Computed properties of MnZnSc4Se8 (F-43m)

This crystal was derived from MgSc2Se4 (Fd-3m) by replacing 50% of the Mg by Zn in an ordered pattern, then replacing Mg by Mn.

The geometry is from r2SCAN (VASP, 500 eV cutoff) under symmetry constraints. Single-point runs followed with the hybrid B3LYP (VASP) and PBEsol+U (VASP; U = 4.5 eV on Mn d, U = 7.5 eV on Zn d). Values from PBEsol (GPAW) follow a separate relaxation.

Computing times, on virtual CPUs of a shared Intel Xeon server
Method | k-points | One run
r2SCAN (VASP) | 4×4×4 | not given
r2SCAN (GPAW) | 4×4×4 | 57 min on 8 CPUs
PBEsol (GPAW) | 4×4×4 | 14 min on 8 CPUs
PBEsol+U (VASP) | 4×4×4 | not given
mBJ (VASP) | 4×4×4 | not given
B3LYP (VASP) | 3×3×3 | not given
One run is the wall time to compute the 14-atom cell from scratch, at fixed geometry with those k-points, plus any analysis of its bands, orbitals and charges, which differs between methods.

The formation energy's elemental references include antiferromagnetic fcc Mn. The spins were started parallel, and another order may lie lower.

Band gap (eV): r2SCAN gives 0.61, B3LYP gives 1.57, PBEsol gives 0.00, PBEsol+U gives 0.27
Formation energy (eV/atom): r2SCAN gives −1.666, PBEsol gives −1.350
Spin moment per atom (μB): r2SCAN gives 0.36, B3LYP gives 0.36, PBEsol gives 0.36, PBEsol+U gives 0.36
Volume per atom (Å³): r2SCAN gives 24.23, PBEsol gives 23.34
Harmonic-mean electron mass (m_e): r2SCAN gives 0.245
Harmonic-mean hole mass (m_e): r2SCAN gives 0.35

In r2SCAN the valence edge is mainly Se p; the conduction edge is mainly Sc d. mBJ in the program VASP disagrees on the harmonic-mean electron mass, giving 0.359 m_e.

At 0 K, the machine-learned potential PET-OMat-S finds no imaginary vibration at the zone centre.

Cubic, F-43m (No. 216), with a = 11.071 Å
Zn 4c (1/4, 1/4, 1/4)
Mn 4b (0, 0, 1/2)
Sc 16e (0.1250, 0.1250, 0.8750)
Se 16e (0.1205, 0.1205, 0.1205), 16e (0.1313, 0.1313, 0.6313)

Sc has 6 Se at 2.70 to 2.72 Å; Mn has 4 Se at 2.52 Å; Zn has 4 Se at 2.48 Å.